Relaxed structures: MgGaAlS3Se

The Ga and Mg atoms of MgGaAlS3Se were arranged in different patterns on the sites that they share. All patterns used one cell of 14 atoms with 4 of these sites, and the atoms and the lattice relaxed.

MgGaAlS3Se (P1), relaxed in HSE06 (VASP):
14
Lattice="2.8568 -2.7303 5.1533 -2.7777 2.8895 5.1569 -5.4795 -5.6393 0.0099" pbc="T T T"
Mg -5.457 -5.658 0.049
S -4.1 -4.074 1.361
S -1.41 -1.523 1.355
Se -4.089 -6.879 3.732
Se -4.167 -1.249 3.729
S -6.772 -4.192 3.832
S -1.215 -4.183 3.826
Ga 0.086 -5.52 5.16
Mg -2.677 -2.759 5.199
Ga 0.009 0.11 5.157
S -4.11 -4.263 6.515
S -1.32 -1.174 6.511
Al -2.681 -5.538 7.707
Al -2.758 0.092 7.704

MgGaAlS3Se (P1), relaxed in SOGGA (VASP):
14
Lattice="2.816 -2.7085 5.0655 -2.7504 2.8566 5.0707 -5.4189 -5.59 0.0217" pbc="T T T"
Mg 0.024 -0.023 0.044
S -4.008 -4.072 1.384
S -1.441 -1.473 1.372
Se -4.008 -6.775 3.643
Se -4.081 -1.197 3.634
S -1.251 -4.195 3.725
S -1.325 1.383 3.717
Ga 0.073 -5.474 5.075
Mg -2.653 -2.744 5.123
Ga -0.001 0.104 5.067
S -1.266 -1.203 6.441
S -4.117 -4.194 6.451
Al -2.662 -5.496 7.589
Al -2.736 0.082 7.581

MgGaAlS3Se (Cm), relaxed in PBEsol (VASP):
{"group": "Cm", "cell": {"a": 10.394, "b": 7.729, "c": 7.806, "beta": 90.77}, "sites": [["Al", "2a", 0.4985, 0.5, 0.2439], ["Al", "2a", 0.4993, 0, 0.7588], ["Ga", "4b", 0.2588, 0.2537, 0.996], ["Mg", "4b", 0.2495, 0.2453, 0.496], ["S", "2a", 0.1069, 0, 0.4894], ["S", "2a", 0.1276, 0.5, 0.0016], ["S", "4b", 0.3844, 0.2501, 0.2347], ["S", "4b", 0.385, 0.25, 0.7612], ["Se", "2a", 0.0975, 0.5, 0.4906], ["Se", "2a", 0.117, 0, 0.9763]]}

MgGaAlS3Se (Cm), relaxed in SOGGA (VASP):
{"group": "Cm", "cell": {"a": 10.336, "b": 7.692, "c": 7.784, "beta": 90.7}, "sites": [["Al", "2a", 0.0035, 0, 0.241], ["Al", "2a", 0.0043, 0.5, 0.7562], ["Ga", "4b", 0.2442, 0.2539, 0.004], ["Mg", "4b", 0.2529, 0.245, 0.5039], ["S", "2a", 0.3761, 0.5, 0.9967], ["S", "2a", 0.3975, 0, 0.5088], ["S", "4b", 0.1173, 0.2518, 0.2386], ["S", "4b", 0.1179, 0.2483, 0.7659], ["Se", "2a", 0.3864, 0, 0.025], ["Se", "2a", 0.4064, 0.5, 0.5108]]}

MgGaAlS3Se (Cc), relaxed in PBEsol (VASP):
{"group": "Cc", "cell": {"a": 10.517, "b": 7.806, "c": 7.665, "beta": 90.85}, "sites": [["Al", "4a", 0.2466, 0.2364, 0.752], ["Ga", "4a", 0.4917, 0, 0.9968], ["Mg", "4a", 0.0118, 0.0095, 0.4935], ["S", "4a", 0.1256, 0.4898, 0.7498], ["S", "4a", 0.1443, 0.0082, 0.2454], ["S", "4a", 0.3702, 0.2421, 0.9972], ["Se", "4a", 0.361, 0.251, 0.4837]]}

MgGaAlS3Se (Cc), relaxed in r2SCAN (VASP):
{"group": "Cc", "cell": {"a": 10.57, "b": 7.862, "c": 7.722, "beta": 90.83}, "sites": [["Al", "4a", 0.2466, 0.2359, 0.752], ["Ga", "4a", 0.4926, 0.0005, 0.9964], ["Mg", "4a", 0.0109, 0.009, 0.4939], ["S", "4a", 0.1248, 0.4856, 0.7492], ["S", "4a", 0.1405, 0.0024, 0.2459], ["S", "4a", 0.3722, 0.2416, 0.9919], ["Se", "4a", 0.3637, 0.2495, 0.4892]]}

MgGaAlS3Se (Cc), relaxed in SOGGA (VASP):
{"group": "Cc", "cell": {"a": 10.476, "b": 7.768, "c": 7.63, "beta": 90.81}, "sites": [["Al", "4a", 0.2465, 0.2369, 0.7522], ["Ga", "4a", 0.491, 0, 0.9969], ["Mg", "4a", 0.0126, 0.0101, 0.4932], ["S", "4a", 0.1252, 0.491, 0.7498], ["S", "4a", 0.1461, 0.0104, 0.2449], ["S", "4a", 0.3694, 0.2425, 0.999], ["Se", "4a", 0.3606, 0.2519, 0.4823]]}
